Relaxed structures: V2RhPt

One point defect at a time was put into V2RhPt: Pt-on-Rh antisite; V-on-Pt antisite. The perfect cell has 32 atoms. Its lattice was held, and the atoms relaxed.

V2RhPt (Cmmm), relaxed in r2SCAN+SOC:
{"group": "Cmmm", "cell": {"a": 5.393, "b": 7.539, "c": 2.69}, "sites": [["Pt", "2d", 0, 0, 0.5], ["Rh", "2c", 0, 0.5, 0.5], ["V", "4e", 0.25, 0.25, 0]]}

A neutral Pt-on-Rh antisite in V2RhPt (Cmmm), 32-atom cell, relaxed in r2SCAN:
{"group": "Fmmm", "cell": {"a": 10.77, "b": 10.795, "c": 15.072}, "sites": [["Pt", "4b", 0, 0, 0.5], ["Pt", "8d", 0.25, 0, 0.25], ["Pt", "8e", 0.25, 0.25, 0], ["Pt", "8h", 0, 0.2497, 0], ["Pt", "8i", 0, 0, 0.2502], ["Rh", "4a", 0, 0, 0], ["Rh", "8c", 0, 0.25, 0.25], ["Rh", "8f", 0.25, 0.25, 0.25], ["Rh", "8g", 0.2499, 0, 0.5], ["V", "32p", 0.1249, 0.1247, 0.125], ["V", "32p", 0.1261, 0.1263, 0.374]]}

A neutral Pt-on-Rh antisite in V2RhPt (Cmmm), 32-atom cell, relaxed in PBEsol:
{"group": "Fmmm", "cell": {"a": 10.715, "b": 10.733, "c": 14.993}, "sites": [["Pt", "4b", 0, 0, 0.5], ["Pt", "8d", 0.25, 0, 0.25], ["Pt", "8e", 0.25, 0.25, 0], ["Pt", "8h", 0, 0.2497, 0], ["Pt", "8i", 0, 0, 0.2502], ["Rh", "4a", 0, 0, 0], ["Rh", "8c", 0, 0.25, 0.25], ["Rh", "8f", 0.25, 0.25, 0.25], ["Rh", "8g", 0.2499, 0, 0.5], ["V", "32p", 0.1249, 0.1247, 0.125], ["V", "32p", 0.126, 0.1263, 0.374]]}

A neutral Pt-on-Rh antisite in V2RhPt (Cmmm), 32-atom cell, relaxed in r2SCAN+SOC:
{"group": "Fmmm", "cell": {"a": 10.76, "b": 10.786, "c": 15.078}, "sites": [["Pt", "4b", 0, 0, 0.5], ["Pt", "8d", 0.25, 0, 0.25], ["Pt", "8e", 0.25, 0.25, 0], ["Pt", "8h", 0, 0.2498, 0], ["Pt", "8i", 0, 0, 0.2501], ["Rh", "4a", 0, 0, 0], ["Rh", "8c", 0, 0.25, 0.25], ["Rh", "8f", 0.25, 0.25, 0.25], ["Rh", "8g", 0.2499, 0, 0.5], ["V", "32p", 0.1249, 0.1247, 0.1249], ["V", "32p", 0.126, 0.1263, 0.374]]}

A neutral V-on-Pt antisite in V2RhPt (Cmmm), 32-atom cell, relaxed in r2SCAN:
{"group": "Fmmm", "cell": {"a": 10.77, "b": 10.795, "c": 15.072}, "sites": [["Pt", "4a", 0, 0, 0], ["Pt", "8c", 0, 0.25, 0.25], ["Pt", "8f", 0.25, 0.25, 0.25], ["Pt", "8g", 0.2471, 0, 0.5], ["Rh", "8d", 0.25, 0, 0.25], ["Rh", "8e", 0.25, 0.25, 0], ["Rh", "8h", 0, 0.246, 0.5], ["Rh", "8i", 0, 0, 0.2549], ["V", "4b", 0, 0, 0.5], ["V", "32p", 0.1228, 0.1226, 0.1244], ["V", "32p", 0.1272, 0.1266, 0.3741]]}

A neutral V-on-Pt antisite in V2RhPt (Cmmm), 32-atom cell, relaxed in PBEsol:
{"group": "Fmmm", "cell": {"a": 10.715, "b": 10.733, "c": 14.993}, "sites": [["Pt", "4a", 0, 0, 0], ["Pt", "8c", 0, 0.25, 0.25], ["Pt", "8f", 0.25, 0.25, 0.25], ["Pt", "8g", 0.2477, 0, 0.5], ["Rh", "8d", 0.25, 0, 0.25], ["Rh", "8e", 0.25, 0.25, 0], ["Rh", "8h", 0, 0.2467, 0.5], ["Rh", "8i", 0, 0, 0.2531], ["V", "4b", 0, 0, 0.5], ["V", "32p", 0.1235, 0.1234, 0.1244], ["V", "32p", 0.1263, 0.1257, 0.3744]]}

A neutral V-on-Pt antisite in V2RhPt (Cmmm), 32-atom cell, relaxed in r2SCAN+SOC:
{"group": "Fmmm", "cell": {"a": 10.76, "b": 10.786, "c": 15.078}, "sites": [["Pt", "4a", 0, 0, 0], ["Pt", "8c", 0, 0.25, 0.25], ["Pt", "8f", 0.25, 0.25, 0.25], ["Pt", "8g", 0.2471, 0, 0.5], ["Rh", "8d", 0.25, 0, 0.25], ["Rh", "8e", 0.25, 0.25, 0], ["Rh", "8h", 0, 0.246, 0.5], ["Rh", "8i", 0, 0, 0.2557], ["V", "4b", 0, 0, 0.5], ["V", "32p", 0.1225, 0.1223, 0.1245], ["V", "32p", 0.1275, 0.127, 0.3742]]}
